Pt4Cu3 (R3)

The starting structure is a calculated one from the Alexandria database (agm003257909).

How was it computed?
r2SCAN: meta-GGA DFT (VASP), gave the structure
PBEsol: plane-wave DFT (Quantum ESPRESSO), relaxed for itself
PET-MAD-S 1.6: machine-learned potential, relaxed for itself

Computing times, on virtual CPUs of a shared Intel Xeon server
Method | k-points | One run
r2SCAN (VASP) | 8×8×8 | not given
r2SCAN (GPAW) | 8×8×8 | 4.1 min on 8 CPUs
PBEsol (Quantum ESPRESSO) | 8×8×8 | not given
MS-B86bl (VASP) | 8×8×8 | not given
PET-MAD-S 1.6 | n/a | under 1 s on 1 CPU
One run is the wall time to compute the 7-atom cell from scratch, at fixed geometry with those k-points, plus any analysis of its bands, orbitals and charges, which differs between methods.

The density of states is a broadened average over interpolated bands, and can be 20% or more from the value at the Fermi level itself. The k-mesh alone can make changes of about 3% in the density of states, so its trend here is hardly resolved.

Where are the atoms?
The crystal is trigonal (R3). Its primitive cell in POSCAR format:
Pt4Cu3
1.0
2.0605 2.2014 -3.5688
-4.1209 2.2014 0
2.0605 2.2014 3.5688
Cu Pt
3 4
Direct
0.1377 0.2802 0.5611
0.5611 0.1377 0.2802
0.2802 0.5611 0.1377
0.9994 0.9994 0.9994
0.7064 0.4209 0.8506
0.8506 0.7064 0.4209
0.4209 0.8506 0.7064

What does the calculation predict?
Property | r2SCAN | PBEsol | PET-MAD-S 1.6
Formation energy (eV/atom) | −0.137 | −0.105 | −0.125
Volume per atom (Å³) | 13.88 | 13.57 | 13.93
Bulk modulus (GPa) | n/a | n/a | 194
Density of states at E_F (states/eV per atom) | 0.75 | 0.81 | n/a

It has no band gap in r2SCAN, and the states at the Fermi level are mainly Pt d.

What is known of its stability?
At 0 K, PET-MAD-S 1.6 finds no imaginary vibration in a supercell of 56 atoms.